Relaxed structures: SiO2

The amount of H in SiO2 was varied, by putting it in place of one O atom in cells of 24, 12 and 6 atoms. In each cell the atoms and the lattice relaxed.

SiO2 (P42/mnm), relaxed in r2SCAN+D3(BJ) (GPAW):
{"group": "P4_2/mnm", "cell": {"a": 4.185, "c": 2.676}, "sites": [["O", "4f", 0.1942, 0.8058, 0.5], ["Si", "2a", 0, 0, 0]]}

H substituting for O in SiO2 (P42/mnm), 6.25% H, spin-polarized, relaxed in r2SCAN (VASP):
{"group": "Imm2", "cell": {"a": 5.963, "b": 10.758, "c": 5.946}, "sites": [["H", "2a", 0, 0, 0.3236], ["O", "2a", 0, 0, 0.6866], ["O", "2b", 0, 0.5, 0.3086], ["O", "2b", 0, 0.5, 0.695], ["O", "4d", 0, 0.2502, 0.6934], ["O", "4d", 0, 0.2586, 0.3058], ["O", "8e", 0.1905, 0.1226, 0.0059], ["O", "8e", 0.1921, 0.3749, 0.9988], ["Si", "2a", 0, 0, 0.9702], ["Si", "2b", 0, 0.5, 0.0011], ["Si", "4d", 0, 0.1291, 0.4925], ["Si", "4d", 0, 0.251, 0.0038], ["Si", "4d", 0, 0.3767, 0.5027]]}

H substituting for O in SiO2 (P42/mnm), 6.25% H, spin-polarized, relaxed in PBEsol (VASP):
{"group": "Imm2", "cell": {"a": 5.979, "b": 10.804, "c": 5.954}, "sites": [["H", "2a", 0, 0, 0.6797], ["O", "2a", 0, 0, 0.3129], ["O", "2b", 0, 0.5, 0.3047], ["O", "2b", 0, 0.5, 0.6916], ["O", "4d", 0, 0.2501, 0.3063], ["O", "4d", 0, 0.2585, 0.6944], ["O", "8e", 0.1908, 0.1228, 0.9934], ["O", "8e", 0.1923, 0.3751, 0.0016], ["Si", "2a", 0, 0, 0.0273], ["Si", "2b", 0, 0.5, 0.9987], ["Si", "4d", 0, 0.1289, 0.5077], ["Si", "4d", 0, 0.251, 0.9969], ["Si", "4d", 0, 0.3766, 0.4971]]}

H substituting for O in SiO2 (P42/mnm), 6.25% H, spin-polarized, relaxed in HSE06 (VASP):
{"group": "Imm2", "cell": {"a": 5.954, "b": 10.717, "c": 5.942}, "sites": [["H", "2a", 0, 0, 0.3246], ["O", "2a", 0, 0, 0.6863], ["O", "2b", 0, 0.5, 0.3089], ["O", "2b", 0, 0.5, 0.6949], ["O", "4d", 0, 0.2502, 0.6931], ["O", "4d", 0, 0.2586, 0.306], ["O", "8e", 0.1902, 0.1226, 0.006], ["O", "8e", 0.1918, 0.3748, 0.9988], ["Si", "2a", 0, 0, 0.969], ["Si", "2b", 0, 0.5, 0.001], ["Si", "4d", 0, 0.1293, 0.4923], ["Si", "4d", 0, 0.2509, 0.0039], ["Si", "4d", 0, 0.3767, 0.5028]]}

H substituting for O in SiO2 (P42/mnm), 12.5% H, relaxed in r2SCAN (VASP):
12
Lattice="4.2552 0.0848 2.6739 0.0848 4.2552 2.6739 -4.2552 -0.0848 2.6739" pbc="T T T"
O -0.829 0.822 1.385
Si 0.068 0.068 2.674
H -3.163 1.007 2.674
O 1.358 1.358 2.674
O -1.183 2.987 2.674
Si 0.049 4.219 2.674
O -0.829 0.822 3.963
Si -2.023 2.147 4.008
Si 2.232 2.232 4.013
O 0.907 3.426 4.059
O -1.238 2.933 5.348
O 0.907 3.426 6.637

H substituting for O in SiO2 (P42/mnm), 12.5% H, relaxed in PBEsol (VASP):
12
Lattice="4.2489 0.0592 2.6988 0.0592 4.2489 2.6988 -4.2489 -0.0592 2.6988" pbc="T T T"
O -0.836 0.825 1.395
Si 0.048 0.048 2.699
H -3.094 1.095 2.699
O 1.342 1.342 2.699
O -1.216 2.973 2.699
Si 0.024 4.214 2.699
O -0.836 0.825 4.003
Si 2.202 2.202 4.045
Si -2.046 2.143 4.052
O 0.884 3.413 4.093
O -1.249 2.941 5.398
O 0.884 3.413 6.702

H substituting for O in SiO2 (P42/mnm), 12.5% H, relaxed in HSE06 (VASP):
12
Lattice="4.2474 0.0851 2.6671 0.0851 4.2474 2.6671 -4.2474 -0.0851 2.6671" pbc="T T T"
O -0.829 0.82 1.382
Si 0.067 0.067 2.667
H -3.152 1.01 2.667
O 1.356 1.356 2.667
O -1.182 2.98 2.667
Si 0.049 4.211 2.667
O -0.829 0.82 3.952
Si -2.019 2.143 4
Si 2.228 2.228 4.001
O 0.905 3.418 4.049
O -1.235 2.927 5.334
O 0.905 3.418 6.619

H substituting for O in SiO2 (P42/mnm), 25% H, relaxed in r2SCAN (VASP) (doubtful):
6
Lattice="0 0 2.6766 4.4204 0.0479 0 0.0479 4.4204 0" pbc="T T T"
H 1.517 1.517 0
O 3.088 3.088 0
Si 4.307 4.307 0
O 3.643 0.864 1.338
Si 2.219 2.219 1.338
O 0.864 3.643 1.338

H substituting for O in SiO2 (P42/mnm), 25% H, relaxed in PBEsol (VASP):
6
Lattice="0 0 2.7021 4.3535 0.0007 0 0.0007 4.3535 0" pbc="T T T"
H 1.39 1.39 0
O 3.013 3.013 0
Si 4.261 4.261 0
O 3.566 0.837 1.351
Si 2.172 2.172 1.351
O 0.837 3.566 1.351

H substituting for O in SiO2 (P42/mnm), 25% H, relaxed in r2SCAN+D3(BJ) (GPAW) (doubtful: the result may have an error that comes from the set-up or the analysis):
6
Lattice="0 0 2.6809 4.4086 0.0341 0 0.0341 4.4086 0" pbc="T T T"
H 1.497 1.497 0
O 3.07 3.07 0
Si 4.29 4.29 0
O 3.636 0.858 1.34
Si 2.199 2.199 1.34
O 0.858 3.636 1.34

H substituting for O in SiO2 (P42/mnm), 25% H, relaxed in HSE06 (VASP) (doubtful: the result may have an error that comes from the set-up or the analysis):
6
Lattice="0 0 2.6638 4.4364 0.0594 0 0.0594 4.4364 0" pbc="T T T"
H 1.536 1.536 0
O 3.108 3.108 0
Si 4.325 4.325 0
O 3.66 0.87 1.332
Si 2.237 2.237 1.332
O 0.87 3.66 1.332
